Relaxed structures: Hf3ZrCN2

In Hf3ZrCN2, one N atom in 8 (next to 6 Hf) was replaced by O, P or Cl. All runs used one cell of 28 atoms, in which the atoms and the lattice relaxed.

Hf3ZrCN2 (R3m), relaxed in PBEsol:
{"group": "R3m", "cell": {"a": 3.21, "c": 31.623}, "sites": [["C", "3a", 0, 0, 0.5024], ["Hf", "3a", 0, 0, 0.2083], ["Hf", "3a", 0, 0, 0.3744], ["Hf", "3a", 0, 0, 0.6264], ["N", "3a", 0, 0, 0.0823], ["N", "3a", 0, 0, 0.9977], ["Zr", "3a", 0, 0, 0.7933]]}

Hf3ZrCN2 (R3m), relaxed in r2SCAN+rVV10:
{"group": "R3m", "cell": {"a": 3.228, "c": 31.737}, "sites": [["C", "3a", 0, 0, 0.5023], ["Hf", "3a", 0, 0, 0.2084], ["Hf", "3a", 0, 0, 0.3744], ["Hf", "3a", 0, 0, 0.6266], ["N", "3a", 0, 0, 0.0824], ["N", "3a", 0, 0, 0.9975], ["Zr", "3a", 0, 0, 0.7934]]}

O substituting for N (next to 6 Hf) in Hf3ZrCN2 (R3m), 1 in 8, relaxed in r2SCAN:
{"group": "R3m", "cell": {"a": 6.47, "c": 31.805}, "sites": [["C", "3a", 0, 0, 0.4974], ["C", "9b", 0.0002, 0.5001, 0.4977], ["Hf", "3a", 0, 0, 0.3722], ["Hf", "3a", 0, 0, 0.6258], ["Hf", "3a", 0, 0, 0.7913], ["Hf", "9b", 0.0004, 0.5002, 0.7915], ["Hf", "9b", 0.0094, 0.5047, 0.3749], ["Hf", "9b", 0.1685, 0.337, 0.9583], ["N", "3a", 0, 0, 0.9185], ["N", "9b", 0.0028, 0.5014, 0.9176], ["N", "9b", 0.1673, 0.3346, 0.3358], ["O", "3a", 0, 0, 0.0017], ["Zr", "3a", 0, 0, 0.2062], ["Zr", "9b", 0.1667, 0.3334, 0.5399]]}

O substituting for N (next to 6 Hf) in Hf3ZrCN2 (R3m), 1 in 8, relaxed in PBEsol:
{"group": "R3m", "cell": {"a": 6.422, "c": 31.592}, "sites": [["C", "3a", 0, 0, 0.4974], ["C", "9b", 0.1667, 0.3334, 0.8308], ["Hf", "3a", 0, 0, 0.3724], ["Hf", "3a", 0, 0, 0.6258], ["Hf", "3a", 0, 0, 0.7914], ["Hf", "9b", 0.0001, 0.5, 0.7915], ["Hf", "9b", 0.0095, 0.5047, 0.375], ["Hf", "9b", 0.1684, 0.3367, 0.9583], ["N", "3a", 0, 0, 0.9185], ["N", "9b", 0.0026, 0.5013, 0.9176], ["N", "9b", 0.1674, 0.3348, 0.3356], ["O", "3a", 0, 0, 0.0016], ["Zr", "3a", 0, 0, 0.2064], ["Zr", "9b", 0, 0.5, 0.2067]]}

O substituting for N (next to 6 Hf) in Hf3ZrCN2 (R3m), 1 in 8, relaxed in r2SCAN+rVV10:
{"group": "R3m", "cell": {"a": 6.453, "c": 31.726}, "sites": [["C", "3a", 0, 0, 0.4974], ["C", "9b", 0.0001, 0.5001, 0.4976], ["Hf", "3a", 0, 0, 0.3724], ["Hf", "3a", 0, 0, 0.6259], ["Hf", "3a", 0, 0, 0.7912], ["Hf", "9b", 0.0004, 0.5002, 0.7913], ["Hf", "9b", 0.009, 0.5045, 0.375], ["Hf", "9b", 0.1684, 0.3368, 0.9584], ["N", "3a", 0, 0, 0.9185], ["N", "9b", 0.0027, 0.5014, 0.9176], ["N", "9b", 0.1673, 0.3346, 0.3358], ["O", "3a", 0, 0, 0.0017], ["Zr", "3a", 0, 0, 0.2063], ["Zr", "9b", 0, 0.5, 0.2066]]}

P substituting for N (next to 6 Hf) in Hf3ZrCN2 (R3m), 1 in 8, relaxed in r2SCAN:
{"group": "R3m", "cell": {"a": 6.554, "c": 32.039}, "sites": [["C", "3a", 0, 0, 0.4972], ["C", "9b", 0.1668, 0.3337, 0.8314], ["Hf", "3a", 0, 0, 0.3707], ["Hf", "3a", 0, 0, 0.6251], ["Hf", "3a", 0, 0, 0.793], ["Hf", "9b", 0.0003, 0.5001, 0.7923], ["Hf", "9b", 0.0245, 0.5122, 0.3767], ["Hf", "9b", 0.1755, 0.351, 0.9568], ["N", "3a", 0, 0, 0.9155], ["N", "9b", 0.1692, 0.3384, 0.3359], ["N", "9b", 0.17, 0.34, 0.2502], ["P", "3a", 0, 0, 0.003], ["Zr", "3a", 0, 0, 0.2058], ["Zr", "9b", 0.1674, 0.3349, 0.5397]]}

P substituting for N (next to 6 Hf) in Hf3ZrCN2 (R3m), 1 in 8, relaxed in PBEsol:
{"group": "R3m", "cell": {"a": 6.506, "c": 31.793}, "sites": [["C", "3a", 0, 0, 0.4973], ["C", "9b", 0.167, 0.3339, 0.8312], ["Hf", "3a", 0, 0, 0.3712], ["Hf", "3a", 0, 0, 0.6252], ["Hf", "3a", 0, 0, 0.7932], ["Hf", "9b", 0.0254, 0.5127, 0.3768], ["Hf", "9b", 0.1669, 0.3338, 0.1257], ["Hf", "9b", 0.1747, 0.3495, 0.9567], ["N", "3a", 0, 0, 0.9161], ["N", "9b", 0.1682, 0.3365, 0.3356], ["N", "9b", 0.1698, 0.3395, 0.25], ["P", "3a", 0, 0, 0.0033], ["Zr", "3a", 0, 0, 0.2061], ["Zr", "9b", 0.1671, 0.3343, 0.54]]}

P substituting for N (next to 6 Hf) in Hf3ZrCN2 (R3m), 1 in 8, relaxed in r2SCAN+rVV10:
{"group": "R3m", "cell": {"a": 6.537, "c": 31.959}, "sites": [["C", "3a", 0, 0, 0.5029], ["C", "9b", 0.0004, 0.5002, 0.5019], ["Hf", "3a", 0, 0, 0.2071], ["Hf", "3a", 0, 0, 0.3748], ["Hf", "3a", 0, 0, 0.6292], ["Hf", "9b", 0.0176, 0.5088, 0.3765], ["Hf", "9b", 0.1668, 0.3337, 0.5412], ["Hf", "9b", 0.1788, 0.3577, 0.9564], ["N", "3a", 0, 0, 0.0844], ["N", "9b", 0.0049, 0.5025, 0.9975], ["N", "9b", 0.0067, 0.5034, 0.0832], ["P", "3a", 0, 0, 0.9969], ["Zr", "3a", 0, 0, 0.7942], ["Zr", "9b", 0.0014, 0.5007, 0.7935]]}

Cl substituting for N (next to 6 Hf) in Hf3ZrCN2 (R3m), 1 in 8, relaxed in r2SCAN:
{"group": "R3m", "cell": {"a": 6.514, "c": 32.236}, "sites": [["C", "3a", 0, 0, 0.4968], ["C", "9b", 0.0001, 0.5001, 0.4982], ["Cl", "3a", 0, 0, 0.0032], ["Hf", "3a", 0, 0, 0.3695], ["Hf", "3a", 0, 0, 0.6266], ["Hf", "3a", 0, 0, 0.7933], ["Hf", "9b", 0.002, 0.501, 0.7916], ["Hf", "9b", 0.0294, 0.5147, 0.3796], ["Hf", "9b", 0.1768, 0.3536, 0.9553], ["N", "3a", 0, 0, 0.9175], ["N", "9b", 0.167, 0.3339, 0.2497], ["N", "9b", 0.1694, 0.3388, 0.3353], ["Zr", "3a", 0, 0, 0.2049], ["Zr", "9b", 0.1667, 0.3333, 0.5397]]}

Cl substituting for N (next to 6 Hf) in Hf3ZrCN2 (R3m), 1 in 8, relaxed in PBEsol:
{"group": "R3m", "cell": {"a": 6.475, "c": 31.913}, "sites": [["C", "3a", 0, 0, 0.503], ["C", "9b", 0.0003, 0.5001, 0.5021], ["Cl", "3a", 0, 0, 0.9965], ["Hf", "3a", 0, 0, 0.2067], ["Hf", "3a", 0, 0, 0.3738], ["Hf", "3a", 0, 0, 0.63], ["Hf", "9b", 0.0184, 0.5092, 0.3778], ["Hf", "9b", 0.167, 0.3341, 0.5415], ["Hf", "9b", 0.1817, 0.3635, 0.9543], ["N", "3a", 0, 0, 0.0823], ["N", "9b", 0.0006, 0.5003, 0.0837], ["N", "9b", 0.0046, 0.5023, 0.9982], ["Zr", "3a", 0, 0, 0.7947], ["Zr", "9b", 0.1667, 0.3334, 0.1268]]}

Cl substituting for N (next to 6 Hf) in Hf3ZrCN2 (R3m), 1 in 8, relaxed in r2SCAN+rVV10:
{"group": "R3m", "cell": {"a": 6.497, "c": 32.142}, "sites": [["C", "3a", 0, 0, 0.4968], ["C", "9b", 0, 0.5, 0.4982], ["Cl", "3a", 0, 0, 0.0032], ["Hf", "3a", 0, 0, 0.3699], ["Hf", "3a", 0, 0, 0.6265], ["Hf", "3a", 0, 0, 0.7931], ["Hf", "9b", 0.0017, 0.5009, 0.7915], ["Hf", "9b", 0.0291, 0.5145, 0.3796], ["Hf", "9b", 0.1767, 0.3534, 0.9554], ["N", "3a", 0, 0, 0.9175], ["N", "9b", 0.1671, 0.3342, 0.2497], ["N", "9b", 0.1693, 0.3386, 0.3353], ["Zr", "3a", 0, 0, 0.205], ["Zr", "9b", 0.1667, 0.3333, 0.5397]]}
